Relaxed structures: Cu

In pure Cu, a fraction x of the Cu atoms was replaced by Al. Every composition used one cell of 4 atoms, and the atoms and the lattice relaxed.

Cu (Fm-3m), relaxed in PBE+D3(BJ) (VASP):
{"group": "Fm-3m", "cell": {"a": 3.568}, "sites": [["Cu", "4a", 0, 0, 0]]}

AlCu3 (Pm-3m), relaxed in PBEsol (GPAW):
{"group": "Pm-3m", "cell": {"a": 3.645}, "sites": [["Al", "1a", 0, 0, 0], ["Cu", "3c", 0, 0.5, 0.5]]}

AlCu (P4/mmm), relaxed in PBEsol (GPAW):
{"group": "P4/mmm", "cell": {"a": 2.841, "c": 3.248}, "sites": [["Al", "1a", 0, 0, 0], ["Cu", "1d", 0.5, 0.5, 0.5]]}

AlCu (P4/mmm), relaxed in PBE+D3(BJ) (VASP):
{"group": "P4/mmm", "cell": {"a": 2.826, "c": 3.223}, "sites": [["Al", "1a", 0, 0, 0], ["Cu", "1d", 0.5, 0.5, 0.5]]}

Al3Cu (Pm-3m), relaxed in PBEsol (GPAW):
{"group": "Pm-3m", "cell": {"a": 3.9}, "sites": [["Al", "3d", 0, 0, 0.5], ["Cu", "1b", 0.5, 0.5, 0.5]]}
